Relaxed structures: LaIrAs

Biaxial strain was applied to LaIrAs in the (100) plane. Positive strain is tensile. The atoms and the rest of the lattice relaxed, so that the only stress is the imposed one.

LaIrAs (I41md), relaxed in HSE06:
{"group": "I4_1md", "cell": {"a": 4.192, "c": 14.95}, "sites": [["As", "4a", 0, 0, 0.4211], ["Ir", "4a", 0, 0, 0.5855], ["La", "4a", 0, 0, 0]]}

LaIrAs (I41md), -2% biaxial strain in the (100) plane, relaxed in r2SCAN:
{"group": "Imm2", "cell": {"a": 4.135, "b": 4.326, "c": 14.63}, "sites": [["As", "2a", 0, 0, 0.8289], ["As", "2b", 0, 0.5, 0.5806], ["Ir", "2a", 0, 0, 0.6615], ["Ir", "2b", 0, 0.5, 0.4141], ["La", "2a", 0, 0, 0.2501], ["La", "2b", 0, 0.5, 0.0016]]}

LaIrAs (I41md), -2% biaxial strain in the (100) plane, relaxed in PBEsol:
{"group": "Imm2", "cell": {"a": 4.088, "b": 4.279, "c": 14.562}, "sites": [["As", "2a", 0, 0, 0.5808], ["As", "2b", 0, 0.5, 0.8285], ["Ir", "2a", 0, 0, 0.4147], ["Ir", "2b", 0, 0.5, 0.6617], ["La", "2a", 0, 0, 0.001], ["La", "2b", 0, 0.5, 0.2501]]}

LaIrAs (I41md), -2% biaxial strain in the (100) plane, relaxed in HSE06:
{"group": "Imm2", "cell": {"a": 4.108, "b": 4.308, "c": 14.655}, "sites": [["As", "2a", 0, 0, 0.828], ["As", "2b", 0, 0.5, 0.5808], ["Ir", "2a", 0, 0, 0.6607], ["Ir", "2b", 0, 0.5, 0.4158], ["La", "2a", 0, 0, 0.2506], ["La", "2b", 0, 0.5, 0.0009]]}

LaIrAs (I41md), -1% biaxial strain in the (100) plane, relaxed in r2SCAN:
{"group": "Imm2", "cell": {"a": 4.177, "b": 4.273, "c": 14.78}, "sites": [["As", "2a", 0, 0, 0.8291], ["As", "2b", 0, 0.5, 0.5799], ["Ir", "2a", 0, 0, 0.6627], ["Ir", "2b", 0, 0.5, 0.4139], ["La", "2a", 0, 0, 0.2501], ["La", "2b", 0, 0.5, 0.0011]]}

LaIrAs (I41md), -1% biaxial strain in the (100) plane, relaxed in PBEsol:
{"group": "Imm2", "cell": {"a": 4.13, "b": 4.225, "c": 14.711}, "sites": [["As", "2a", 0, 0, 0.5799], ["As", "2b", 0, 0.5, 0.8289], ["Ir", "2a", 0, 0, 0.4145], ["Ir", "2b", 0, 0.5, 0.6631], ["La", "2a", 0, 0, 0.0006], ["La", "2b", 0, 0.5, 0.2499]]}

LaIrAs (I41md), -1% biaxial strain in the (100) plane, relaxed in HSE06:
{"group": "Imm2", "cell": {"a": 4.15, "b": 4.255, "c": 14.804}, "sites": [["As", "2a", 0, 0, 0.58], ["As", "2b", 0, 0.5, 0.8283], ["Ir", "2a", 0, 0, 0.4156], ["Ir", "2b", 0, 0.5, 0.6621], ["La", "2a", 0, 0, 0.0004], ["La", "2b", 0, 0.5, 0.2505]]}

LaIrAs (I41md), +1% biaxial strain in the (100) plane, relaxed in r2SCAN:
{"group": "Imm2", "cell": {"a": 4.17, "b": 4.262, "c": 15.078}, "sites": [["As", "2a", 0, 0, 0.6705], ["As", "2b", 0, 0.5, 0.421], ["Ir", "2a", 0, 0, 0.8348], ["Ir", "2b", 0, 0.5, 0.5857], ["La", "2a", 0, 0, 0.2499], ["La", "2b", 0, 0.5, 0.0013]]}

LaIrAs (I41md), +1% biaxial strain in the (100) plane, relaxed in PBEsol:
{"group": "Imm2", "cell": {"a": 4.12, "b": 4.213, "c": 15.008}, "sites": [["As", "2a", 0, 0, 0.6704], ["As", "2b", 0, 0.5, 0.4212], ["Ir", "2a", 0, 0, 0.8342], ["Ir", "2b", 0, 0.5, 0.5853], ["La", "2a", 0, 0, 0.2504], ["La", "2b", 0, 0.5, 0.0017]]}

LaIrAs (I41md), +1% biaxial strain in the (100) plane, relaxed in HSE06:
{"group": "Imm2", "cell": {"a": 4.123, "b": 4.234, "c": 15.103}, "sites": [["As", "2a", 0, 0, 0.6702], ["As", "2b", 0, 0.5, 0.4219], ["Ir", "2a", 0, 0, 0.8324], ["Ir", "2b", 0, 0.5, 0.5863], ["La", "2a", 0, 0, 0.251], ["La", "2b", 0, 0.5, 0.0013]]}

LaIrAs (I41md), +2% biaxial strain in the (100) plane, relaxed in r2SCAN:
{"group": "Imm2", "cell": {"a": 4.122, "b": 4.304, "c": 15.228}, "sites": [["As", "2a", 0, 0, 0.4212], ["As", "2b", 0, 0.5, 0.6704], ["Ir", "2a", 0, 0, 0.5851], ["Ir", "2b", 0, 0.5, 0.8336], ["La", "2a", 0, 0, 0.0031], ["La", "2b", 0, 0.5, 0.2499]]}

LaIrAs (I41md), +2% biaxial strain in the (100) plane, relaxed in PBEsol:
{"group": "Imm2", "cell": {"a": 4.069, "b": 4.255, "c": 15.157}, "sites": [["As", "2a", 0, 0, 0.4215], ["As", "2b", 0, 0.5, 0.6701], ["Ir", "2a", 0, 0, 0.5847], ["Ir", "2b", 0, 0.5, 0.8326], ["La", "2a", 0, 0, 0.0034], ["La", "2b", 0, 0.5, 0.2508]]}

LaIrAs (I41md), +2% biaxial strain in the (100) plane, relaxed in HSE06:
{"group": "Imm2", "cell": {"a": 4.067, "b": 4.276, "c": 15.253}, "sites": [["As", "2a", 0, 0, 0.4222], ["As", "2b", 0, 0.5, 0.67], ["Ir", "2a", 0, 0, 0.5856], ["Ir", "2b", 0, 0.5, 0.831], ["La", "2a", 0, 0, 0.0033], ["La", "2b", 0, 0.5, 0.2511]]}

LaIrAs (I41md), +2% biaxial strain in the (100) plane, other dimensions held, relaxed in r2SCAN:
{"group": "Imm2", "cell": {"a": 4.219, "b": 4.304, "c": 15.228}, "sites": [["As", "2a", 0, 0, 0.6707], ["As", "2b", 0, 0.5, 0.4209], ["Ir", "2a", 0, 0, 0.835], ["Ir", "2b", 0, 0.5, 0.5857], ["La", "2a", 0, 0, 0.2496], ["La", "2b", 0, 0.5, 0.0013]]}

LaIrAs (I41md), +2% biaxial strain in the (100) plane, other dimensions held, relaxed in PBEsol:
{"group": "Imm2", "cell": {"a": 4.172, "b": 4.255, "c": 15.157}, "sites": [["As", "2a", 0, 0, 0.4211], ["As", "2b", 0, 0.5, 0.6706], ["Ir", "2a", 0, 0, 0.5853], ["Ir", "2b", 0, 0.5, 0.8344], ["La", "2a", 0, 0, 0.0016], ["La", "2b", 0, 0.5, 0.2502]]}

LaIrAs (I41md), +2% biaxial strain in the (100) plane, other dimensions held, relaxed in HSE06:
{"group": "Imm2", "cell": {"a": 4.192, "b": 4.276, "c": 15.253}, "sites": [["As", "2a", 0, 0, 0.6707], ["As", "2b", 0, 0.5, 0.4218], ["Ir", "2a", 0, 0, 0.833], ["Ir", "2b", 0, 0.5, 0.5863], ["La", "2a", 0, 0, 0.2505], ["La", "2b", 0, 0.5, 0.0009]]}
